Relaxed structures: Mg3HgZn2S6

In Mg3HgZn2S6, one Mg atom in 9 (site 2 of 3) was replaced by In or Au. All runs used one cell of 36 atoms, in which the atoms and the lattice relaxed.

Mg3HgZn2S6 (Cm), relaxed in r2SCAN:
{"group": "Cm", "cell": {"a": 14.748, "b": 3.965, "c": 9.404, "beta": 105.08}, "sites": [["Hg", "2a", 0.2777, 0, 0.0549], ["Mg", "2a", 0.2167, 0, 0.448], ["Mg", "2a", 0.3926, 0.5, 0.7762], ["Mg", "2a", 0.4466, 0.5, 0.3877], ["S", "2a", 0.0213, 0, 0.6529], ["S", "2a", 0.0686, 0, 0.2528], ["S", "2a", 0.1679, 0.5, 0.9766], ["S", "2a", 0.2341, 0.5, 0.6055], ["S", "2a", 0.3484, 0, 0.3336], ["S", "2a", 0.4113, 0, 0.931], ["Zn", "2a", 0.0545, 0.5, 0.1098], ["Zn", "2a", 0.1103, 0.5, 0.721]]}

Mg3HgZn2S6 (Cm), relaxed in PBEsol:
{"group": "Cm", "cell": {"a": 14.681, "b": 3.948, "c": 9.352, "beta": 105.02}, "sites": [["Hg", "2a", 0.2774, 0, 0.055], ["Mg", "2a", 0.216, 0, 0.4479], ["Mg", "2a", 0.3929, 0.5, 0.7765], ["Mg", "2a", 0.4465, 0.5, 0.387], ["S", "2a", 0.0223, 0, 0.6533], ["S", "2a", 0.0685, 0, 0.2508], ["S", "2a", 0.1686, 0.5, 0.977], ["S", "2a", 0.2338, 0.5, 0.6063], ["S", "2a", 0.3478, 0, 0.3326], ["S", "2a", 0.4112, 0, 0.9325], ["Zn", "2a", 0.0547, 0.5, 0.1094], ["Zn", "2a", 0.1104, 0.5, 0.7217]]}

Mg3HgZn2S6 (Cm), relaxed in r2SCAN+D4:
{"group": "Cm", "cell": {"a": 14.701, "b": 3.95, "c": 9.368, "beta": 105.09}, "sites": [["Hg", "2a", 0.2779, 0, 0.0547], ["Mg", "2a", 0.2166, 0, 0.448], ["Mg", "2a", 0.3926, 0.5, 0.7759], ["Mg", "2a", 0.4465, 0.5, 0.3876], ["S", "2a", 0.0213, 0, 0.6528], ["S", "2a", 0.0685, 0, 0.2529], ["S", "2a", 0.1679, 0.5, 0.9767], ["S", "2a", 0.2341, 0.5, 0.6056], ["S", "2a", 0.3483, 0, 0.3338], ["S", "2a", 0.4115, 0, 0.9308], ["Zn", "2a", 0.0546, 0.5, 0.11], ["Zn", "2a", 0.1102, 0.5, 0.721]]}

Mg3HgZn2S6 (Cm), relaxed in HSE06:
{"group": "Cm", "cell": {"a": 14.748, "b": 3.98, "c": 9.426, "beta": 105.03}, "sites": [["Hg", "2a", 0.2776, 0, 0.0556], ["Mg", "2a", 0.2171, 0, 0.4478], ["Mg", "2a", 0.3923, 0.5, 0.7764], ["Mg", "2a", 0.4462, 0.5, 0.3882], ["S", "2a", 0.0207, 0, 0.6528], ["S", "2a", 0.0685, 0, 0.2539], ["S", "2a", 0.1693, 0.5, 0.9775], ["S", "2a", 0.2345, 0.5, 0.604], ["S", "2a", 0.3485, 0, 0.3325], ["S", "2a", 0.4104, 0, 0.9303], ["Zn", "2a", 0.0543, 0.5, 0.11], ["Zn", "2a", 0.1104, 0.5, 0.721]]}

In substituting for Mg (site 2 of 3) in Mg3HgZn2S6 (Cm), 1 in 9, relaxed in r2SCAN:
36
Lattice="-2.5152 0 9.1174 -7.428 -5.9703 -0.0398 7.428 -5.9703 0.0398" pbc="T T T"
Hg 4.008 -7.96 0.434
Hg -3.441 -5.972 0.474
Hg 3.986 -3.979 0.514
Zn 0.518 -9.969 0.979
Zn 0.518 -5.952 0.979
Zn 0.543 -1.99 1.012
S 0.257 -7.96 2.228
S -7.024 -5.963 2.271
S 0.404 -3.988 2.311
S -3.105 -9.969 3.035
S -3.105 -5.952 3.035
S -2.976 -1.99 2.951
Mg -1.833 -7.96 3.541
Mg -1.733 -4.003 3.526
Mg 5.695 -5.947 3.565
In 2.096 -7.96 4.09
Mg -5.33 -5.989 4.064
Mg 2.098 -3.961 4.104
S -5.474 -7.96 5.507
S 1.94 -5.877 5.638
S -5.488 -4.073 5.599
S -1.319 -7.96 5.95
S -8.754 -5.978 5.906
S -1.326 -3.972 5.946
Zn -0.218 -9.964 6.62
Zn -0.218 -5.957 6.62
Zn -0.169 -1.99 6.591
Mg -3.542 -7.96 7.065
Mg 3.918 -5.961 7.128
Mg -3.51 -3.989 7.088
S -3.664 -9.948 8.474
S -3.664 -5.972 8.474
S -3.619 -1.99 8.467
S -7.394 -7.96 8.879
S 0.024 -5.971 8.934
S -7.404 -3.98 8.894

In substituting for Mg (site 2 of 3) in Mg3HgZn2S6 (Cm), 1 in 9, relaxed in PBEsol:
36
Lattice="-2.4994 0 9.0699 -7.3883 -5.9457 -0.0415 7.3883 -5.9457 0.0415" pbc="T T T"
Hg 3.976 -7.928 0.432
Hg -3.429 -5.951 0.474
Hg 3.96 -3.959 0.516
Zn 0.525 -9.93 0.973
Zn 0.525 -5.925 0.973
Zn 0.54 -1.982 1
S 0.29 -7.928 2.218
S -6.988 -5.942 2.24
S 0.4 -3.967 2.282
S -2.992 -1.982 2.929
S -3.091 -9.924 3.007
S -3.091 -5.931 3.007
Mg -1.811 -7.928 3.517
Mg 5.66 -5.925 3.542
Mg -1.728 -3.985 3.5
Mg -5.31 -5.968 4.037
In 2.08 -7.928 4.084
Mg 2.079 -3.941 4.079
S -5.449 -7.928 5.486
S 1.927 -5.861 5.606
S -5.462 -4.049 5.565
S -1.298 -7.928 5.923
S -8.692 -5.954 5.874
S -1.304 -3.955 5.916
Zn -0.217 -9.922 6.587
Zn -0.217 -5.933 6.587
Zn -0.167 -1.982 6.563
Mg -3.517 -7.928 7.03
Mg 3.903 -5.934 7.097
Mg -3.485 -3.975 7.055
S -3.647 -9.904 8.447
S -3.647 -5.951 8.447
S -3.608 -1.982 8.435
S -7.347 -7.928 8.834
S -7.351 -3.967 8.846
S 0.038 -5.942 8.887

In substituting for Mg (site 2 of 3) in Mg3HgZn2S6 (Cm), 1 in 9, relaxed in r2SCAN+D4:
36
Lattice="-2.5077 0 9.0827 -7.4048 -5.9469 -0.0393 7.4048 -5.9469 0.0393" pbc="T T T"
Hg 4 -7.929 0.432
Hg -3.426 -5.948 0.472
Hg 3.979 -3.964 0.511
Zn 0.517 -9.928 0.977
Zn 0.517 -5.93 0.977
Zn 0.542 -1.982 1.01
S 0.247 -7.929 2.218
S -7.001 -5.938 2.263
S 0.404 -3.973 2.302
S -2.961 -1.982 2.939
S -3.099 -9.932 3.026
S -3.099 -5.927 3.026
Mg -1.833 -7.929 3.528
Mg -1.725 -3.989 3.511
Mg 5.679 -5.923 3.55
In 2.089 -7.929 4.07
Mg -5.316 -5.964 4.051
Mg 2.089 -3.947 4.09
S -5.458 -7.929 5.487
S 1.932 -5.854 5.621
S -5.473 -4.058 5.581
S -1.317 -7.929 5.927
S -8.726 -5.955 5.883
S -1.322 -3.957 5.922
Zn -0.219 -9.924 6.595
Zn -0.219 -5.934 6.595
Zn -0.169 -1.982 6.566
Mg -3.532 -7.929 7.035
Mg 3.906 -5.939 7.097
Mg -3.498 -3.973 7.058
S -3.651 -9.91 8.439
S -3.651 -5.948 8.439
S -3.605 -1.982 8.434
S -7.37 -7.929 8.847
S 0.023 -5.948 8.901
S -7.381 -3.963 8.862

In substituting for Mg (site 2 of 3) in Mg3HgZn2S6 (Cm), 1 in 9, relaxed in HSE06:
36
Lattice="-2.5246 0 9.1498 -7.4269 -5.9926 -0.032 7.4269 -5.9926 0.032" pbc="T T T"
Hg 4.016 -7.99 0.452
Hg -3.443 -5.99 0.489
Hg 3.984 -3.997 0.521
Zn 0.516 -9.999 0.985
Zn 0.516 -5.981 0.985
Zn 0.539 -1.998 1.011
S 0.247 -7.99 2.246
S -7.023 -5.985 2.289
S 0.404 -4.003 2.321
S -2.963 -1.998 2.95
S -3.103 -10.008 3.034
S -3.103 -5.972 3.034
Mg -1.733 -4.017 3.54
Mg -1.842 -7.99 3.559
Mg 5.694 -5.971 3.572
In 2.102 -7.99 4.108
Mg -5.326 -6.013 4.079
Mg 2.101 -3.975 4.111
S -5.473 -7.99 5.513
S 1.935 -5.886 5.645
S -5.492 -4.101 5.613
S -8.775 -6.001 5.935
S -1.341 -7.99 5.975
S -1.348 -3.986 5.967
Zn -0.223 -10.004 6.643
Zn -0.223 -5.976 6.643
Zn -0.174 -1.998 6.609
Mg -3.562 -7.99 7.095
Mg 3.896 -5.979 7.146
Mg -3.531 -4.008 7.114
S -3.689 -9.985 8.502
S -3.689 -5.995 8.502
S -3.641 -1.998 8.484
S -7.377 -7.99 8.923
S -7.39 -3.99 8.941
S 0.037 -5.997 8.973

Au substituting for Mg (site 2 of 3) in Mg3HgZn2S6 (Cm), 1 in 9, spin-polarized, relaxed in r2SCAN:
36
Lattice="-2.5266 0 9.1508 -7.4097 -5.8754 -0.0257 7.4097 -5.8754 0.0257" pbc="T T T"
Hg 3.927 -7.834 0.338
Hg -3.435 -5.87 0.508
Hg 3.974 -3.923 0.534
Zn 0.495 -9.716 1.03
Zn 0.495 -5.952 1.03
Zn 0.542 -1.958 1.028
S -7.007 -5.852 2.287
S 0.402 -3.94 2.313
S 0.39 -7.834 2.357
S -2.963 -1.958 2.839
S -3.107 -9.804 3.042
S -3.107 -5.863 3.042
Mg -1.738 -7.834 3.517
Mg -1.719 -3.935 3.525
Mg 5.691 -5.857 3.551
Mg -5.33 -5.819 4.072
Mg 2.079 -3.973 4.098
Au 2.612 -7.834 4.335
S -5.503 -7.834 5.504
S 1.88 -5.925 5.646
S -5.53 -3.867 5.62
S -8.769 -5.879 5.922
S -1.36 -3.914 5.948
S -1.428 -7.834 5.962
Zn -0.273 -9.762 6.617
Zn -0.273 -5.906 6.617
Zn -0.191 -1.958 6.605
Mg -3.618 -7.834 7.1
Mg 3.868 -5.892 7.131
Mg -3.541 -3.901 7.105
S -3.697 -9.801 8.521
S -3.697 -5.866 8.521
S -3.65 -1.958 8.539
S -0.045 -9.816 8.928
S -0.045 -5.852 8.928
S 0.001 -1.958 8.931

Au substituting for Mg (site 2 of 3) in Mg3HgZn2S6 (Cm), 1 in 9, spin-polarized, relaxed in PBEsol:
36
Lattice="-2.5302 0 9.0991 -7.3595 -5.8516 -0.0088 7.3595 -5.8516 0.0088" pbc="T T T"
Hg 3.928 -7.802 0.379
Hg -3.411 -5.847 0.518
Hg 3.948 -3.906 0.527
Zn 0.517 -9.696 1.019
Zn 0.517 -5.908 1.019
Zn 0.542 -1.951 1.008
S 0.432 -7.802 2.346
S -6.966 -5.835 2.272
S 0.394 -3.918 2.281
S -3.002 -1.951 2.858
S -3.088 -9.753 3.025
S -3.088 -5.852 3.025
Mg -1.709 -7.802 3.511
Mg 5.634 -5.844 3.507
Mg -1.726 -3.909 3.499
Mg -5.305 -5.798 4.065
Mg 2.055 -3.955 4.074
Au 2.396 -7.802 4.193
S -5.485 -7.802 5.492
S 1.842 -5.895 5.591
S -5.517 -3.857 5.582
S -1.411 -7.802 5.948
S -8.718 -5.856 5.911
S -1.358 -3.896 5.92
Zn -0.267 -9.734 6.578
Zn -0.267 -5.87 6.578
Zn -0.207 -1.951 6.566
Mg -3.6 -7.802 7.072
Mg 3.815 -5.867 7.064
Mg -3.545 -3.886 7.055
S -3.689 -9.762 8.498
S -3.689 -5.842 8.498
S -3.649 -1.951 8.492
S -0.039 -9.769 8.881
S -7.365 -7.802 8.871
S -0.039 -5.836 8.881

Au substituting for Mg (site 2 of 3) in Mg3HgZn2S6 (Cm), 1 in 9, spin-polarized, relaxed in r2SCAN+D4:
36
Lattice="-2.5215 0 9.117 -7.3844 -5.8513 -0.0228 7.3844 -5.8513 0.0228" pbc="T T T"
Hg 3.919 -7.802 0.324
Hg -3.419 -5.845 0.51
Hg 3.966 -3.907 0.533
Zn 0.497 -9.676 1.03
Zn 0.497 -5.927 1.03
Zn 0.542 -1.95 1.026
S -6.984 -5.828 2.283
S 0.401 -3.924 2.306
S 0.395 -7.802 2.359
S -2.956 -1.95 2.822
S -3.099 -9.763 3.036
S -3.099 -5.84 3.036
Mg -1.731 -7.802 3.505
Mg 5.669 -5.835 3.532
Mg -1.715 -3.918 3.509
Mg -5.315 -5.794 4.062
Mg 2.069 -3.958 4.085
Au 2.592 -7.802 4.308
S -5.488 -7.802 5.487
S 1.868 -5.9 5.626
S -5.517 -3.852 5.603
S -1.429 -7.802 5.941
S -8.744 -5.856 5.9
S -1.36 -3.896 5.923
Zn -0.277 -9.723 6.591
Zn -0.277 -5.88 6.591
Zn -0.195 -1.95 6.581
Mg -3.61 -7.802 7.074
Mg 3.852 -5.867 7.098
Mg -3.532 -3.885 7.075
S -3.684 -9.762 8.492
S -3.684 -5.842 8.492
S -3.636 -1.95 8.505
S -0.049 -9.777 8.894
S -0.049 -5.826 8.894
S -0.002 -1.95 8.898

Au substituting for Mg (site 2 of 3) in Mg3HgZn2S6 (Cm), 1 in 9, spin-polarized, relaxed in HSE06:
36
Lattice="-2.5247 0 9.1747 -7.4132 -5.8999 -0.0283 7.4132 -5.8999 0.0283" pbc="T T T"
Hg 3.939 -7.867 0.369
Hg -3.442 -5.891 0.511
Hg 3.971 -3.942 0.539
Zn 0.495 -9.76 1.03
Zn 0.495 -5.973 1.03
Zn 0.543 -1.967 1.035
S -7.011 -5.876 2.304
S 0.402 -3.957 2.332
S 0.379 -7.867 2.366
S -2.961 -1.967 2.856
S -3.105 -9.847 3.037
S -3.105 -5.886 3.037
Mg -1.75 -7.867 3.526
Mg -1.725 -3.952 3.537
Mg 5.688 -5.882 3.565
Mg -5.324 -5.845 4.08
Mg 2.089 -3.988 4.108
Au 2.561 -7.867 4.314
S -5.491 -7.867 5.505
S 1.898 -5.964 5.65
S -5.515 -3.869 5.621
S -8.774 -5.901 5.933
S -1.438 -7.867 5.973
S -1.361 -3.932 5.962
Zn -0.274 -9.798 6.639
Zn -0.274 -5.935 6.639
Zn -0.185 -1.967 6.624
Mg -3.621 -7.867 7.12
Mg -3.536 -3.917 7.131
Mg 3.877 -5.916 7.159
S -3.707 -9.842 8.535
S -3.707 -5.891 8.535
S -3.654 -1.967 8.554
S -7.387 -7.867 8.936
S -0.017 -9.85 8.96
S -0.017 -5.883 8.96
